Crystal record: Mo2V2S5Se3 (P3m1)

The starting structure is that of MoS2 (P6_3/mmc), with 3/8 of the S replaced by Se and 1/2 of the Mo replaced by V in one ordered arrangement.

How was it computed?
PBE+D3(BJ): plane-wave DFT (VASP), gave the structure

Computing times, on virtual CPUs of a shared server
Method | k-points | One run
PBE+D3(BJ) (VASP) | 11×11×1 | 3.5 min on 4 CPUs
One run is the wall time to compute the 12-atom cell from scratch, at fixed geometry with those k-points, plus any analysis of its bands, orbitals and charges, which differs between methods.

The density of states is a broadened average over interpolated bands, and can be 20% or more from the value at the Fermi level itself. The formation energy's elemental references include the S8 molecule. The spins were started parallel, and another order may lie lower. The k-mesh alone can make changes of about 3% in the density of states, so its trend here is hardly resolved.

Where are the atoms?
The crystal is trigonal (P3m1). Its primitive cell in fractional coordinates:
a, b, c = 3.194, 3.194, 24.245 Å; α, β, γ = 90°, 90°, 120°
S 0 0 0.3068
S 0.6667 0.3333 0.0577
S 0 0 0.812
S 0.6667 0.3333 0.6937
S 0 0 0.9397
V 0 0 0.1164
V 0 0 0.6352
Se 0.6667 0.3333 0.185
Se 0 0 0.441
Se 0.6667 0.3333 0.5666
Mo 0.6667 0.3333 0.37
Mo 0.6667 0.3333 0.8759

What does the calculation predict?
Formation energy (eV/atom): PBE+D3(BJ) gives −0.881
Spin moment per atom (μB): PBE+D3(BJ) gives 0.14
Volume per atom (Å³): PBE+D3(BJ) gives 17.85
Density of states within 0.4 eV of E_F (states/eV per atom): PBE+D3(BJ) gives 0.27

It has no band gap in PBE+D3(BJ), and the states at the Fermi level are mainly V d.